Relaxed structures: ZrSeTe

The Se and Te atoms of ZrSeTe were arranged in different patterns on the sites that they share. All patterns used one cell of 12 atoms with 8 of these sites, and the atoms and the lattice relaxed.

ZrSeTe (P2/m), relaxed in r2SCAN+D3(BJ) (VASP):
{"group": "P2/m", "cell": {"a": 6.558, "b": 3.869, "c": 6.721, "beta": 92.55}, "sites": [["Se", "2n", 0.2301, 0.5, 0.1775], ["Te", "2m", 0.2809, 0, 0.679], ["Zr", "1a", 0, 0, 0], ["Zr", "1f", 0, 0.5, 0.5]]}

ZrSeTe (P2/m), relaxed in rev-vdW-DF2 (Quantum ESPRESSO) (doubtful: it relaxed to a cell whose proportions differ from the given one's by over 8%):
{"group": "P2/m", "cell": {"a": 6.535, "b": 3.828, "c": 6.673, "beta": 92.14}, "sites": [["Se", "2n", 0.2364, 0.5, 0.1763], ["Te", "2m", 0.2864, 0, 0.6778], ["Zr", "1a", 0, 0, 0], ["Zr", "1f", 0, 0.5, 0.5]]}

ZrSeTe (C2), relaxed in r2SCAN+D3(BJ) (VASP):
{"group": "C2", "cell": {"a": 13.12, "b": 7.767, "c": 9.39, "beta": 134.27}, "sites": [["Se", "4c", 0.0327, 0.2376, 0.3314], ["Se", "4c", 0.2184, 0.9909, 0.1664], ["Te", "4c", 0.0554, 0.7396, 0.335], ["Te", "4c", 0.1951, 0.4846, 0.1681], ["Zr", "2b", 0, 0.4833, 0.5], ["Zr", "2b", 0, 0.9976, 0.5], ["Zr", "4c", 0.2472, 0.2361, 0.9953]]}

ZrSeTe (C2), relaxed in rev-vdW-DF2 (Quantum ESPRESSO) (doubtful: it relaxed to a cell whose proportions differ from the given one's by over 8%):
{"group": "C2", "cell": {"a": 13.073, "b": 7.7, "c": 9.319, "beta": 134.37}, "sites": [["Se", "4c", 0.0357, 0.2377, 0.3308], ["Se", "4c", 0.2155, 0.9908, 0.1669], ["Te", "4c", 0.058, 0.7395, 0.3348], ["Te", "4c", 0.1925, 0.4851, 0.1686], ["Zr", "2b", 0, 0.4837, 0.5], ["Zr", "2b", 0, 0.9982, 0.5], ["Zr", "4c", 0.2465, 0.2352, 0.9944]]}
